Orthorhombic Ca2Ag4Sn3Ge from first principles

Ca2Ag4Sn3Ge was derived from CaAg2Ge2 (I4/mmm) by replacing 75% of the Ge by Sn in an ordered pattern.

How was it computed?
The geometry is from r2SCAN (VASP, 500 eV cutoff) under symmetry constraints. Values from PBEsol (GPAW) and the machine-learned potential PET-OMat-S follow a separate relaxation.

Computing times, on virtual CPUs of a shared Intel Xeon server
Method | k-points | One run
r2SCAN (VASP) | 7×6×7 | not given
r2SCAN (GPAW) | 7×6×7 | 9.3 min on 8 CPUs
PBEsol (GPAW) | 7×6×7 | 4 min on 8 CPUs
MS-PBEl (VASP) | 7×6×7 | not given
PET-OMat-S | n/a | under 1 s on 1 CPU
One run is the wall time to compute the 10-atom cell from scratch, at fixed geometry with those k-points, plus any analysis of its bands, orbitals and charges, which differs between methods.

The density of states is a broadened average over interpolated bands, and can be 20% or more from the value at the Fermi level itself.

Where are the atoms?
The crystal is orthorhombic (Amm2). Its primitive cell in POSCAR format:
Ca2Ag4Sn3Ge
1.0
-4.4831 4.4831 0
-4.5259 -4.5259 0
2.2416 -2.2416 5.7975
Ca Sn Ge Ag
2 3 1 4
Direct
0.0085 0 0.0169
0.5069 0.5 0.0138
0.8882 0.5 0.7763
0.3826 0 0.7651
0.6221 0 0.2442
0.1114 0.5 0.2228
0.4836 0.2656 0.4902
0.0066 0.7344 0.4902
0.0066 0.2656 0.4902
0.4836 0.7344 0.4902

What does the calculation predict?
Property | r2SCAN | PBEsol | PET-OMat-S
Formation energy (eV/atom) | −0.304 | −0.329 | −0.291
Volume per atom (Å³) | 23.53 | 22.85 | 24.25
Bulk modulus (GPa) | n/a | n/a | 52
Density of states within 0.4 eV of E_F (states/eV per atom) | 0.34 | 0.35 | n/a

It has no band gap in r2SCAN.

What is known of its stability?
At 0 K, PET-OMat-S finds no imaginary vibration in a supercell of 80 atoms. Its r2SCAN energy of mixing from CaAg2Ge2 and CaAg2Sn2 in the I4/mmm structure is +5 meV/atom.